Relaxed structures: CuI2

In CuI2, every Cu atom was replaced by Mg, Mn, Fe or Co. Each began in the structure of CuI2, and the atoms and the lattice relaxed within its symmetry.

MgI2 (P4/mmm), unstable to distortion according to a learned potential, relaxed in PBE+D3(BJ) (VASP) (doubtful):
{"group": "P4/mmm", "cell": {"a": 5.559, "c": 4.587}, "sites": [["I", "2f", 0, 0.5, 0], ["Mg", "1a", 0, 0, 0]]}

MnI2 (P4/mmm), spin-polarized, not the ground state, unstable to distortion according to a learned potential, relaxed in PBE+D3(BJ) (VASP) (doubtful):
{"group": "P4/mmm", "cell": {"a": 5.455, "c": 4.255}, "sites": [["I", "2f", 0, 0.5, 0], ["Mn", "1a", 0, 0, 0]]}

CoI2 (P4/mmm), spin-polarized, not the ground state, unstable to distortion according to a learned potential, relaxed in PBE+D3(BJ) (VASP) (doubtful):
{"group": "P4/mmm", "cell": {"a": 5.162, "c": 4.036}, "sites": [["Co", "1a", 0, 0, 0], ["I", "2f", 0, 0.5, 0]]}

FeI2 (P4/mmm), held on the lattice of CuI2, spin-polarized, relaxed in PBE+D3(BJ) (VASP) (doubtful):
{"group": "P4/mmm", "cell": {"a": 5.185, "c": 4.17}, "sites": [["Fe", "1a", 0, 0, 0], ["I", "2f", 0, 0.5, 0]]}
